Relaxed structures: SrHfTe6

In a sheet of SrHfTe6, every Te atom was replaced by S or Se. Each began in the structure of SrHfTe6, and the atoms and the in-plane lattice relaxed within its symmetry.

A sheet of SrHfTe6, relaxed in PBE:
8
Lattice="4.3528 0 0 0 4.3528 0 0 0 22.1396" pbc="T T F"
Te 2.176 0 6.416
Te 0 2.176 6.416
Sr 0 0 9.193
Te 2.176 2.176 10.499
Te 0 0 12.53
Hf 2.176 2.176 13.449
Te 2.176 0 15.702
Te 0 2.176 15.702

A sheet of SrHfS6, unstable to distortion according to a learned potential, relaxed in PBE:
8
Lattice="3.6599 0 0 0 3.6599 0 0 0 20.9153" pbc="T T F"
S 1.83 0 6.189
S 0 1.83 6.189
Sr 0 0 8.778
S 1.83 1.83 10.01
S 0 0 11.872
Hf 1.83 1.83 12.623
S 1.83 0 14.678
S 0 1.83 14.678

A sheet of SrHfSe6, relaxed in PBE:
8
Lattice="3.9182 0 0 0 3.9182 0 0 0 21.5058" pbc="T T F"
Se 1.959 0 6.348
Se 0 1.959 6.348
Sr 0 0 9.01
Se 1.959 1.959 10.266
Se 0 0 12.182
Hf 1.959 1.959 13.003
Se 1.959 0 15.163
Se 0 1.959 15.163
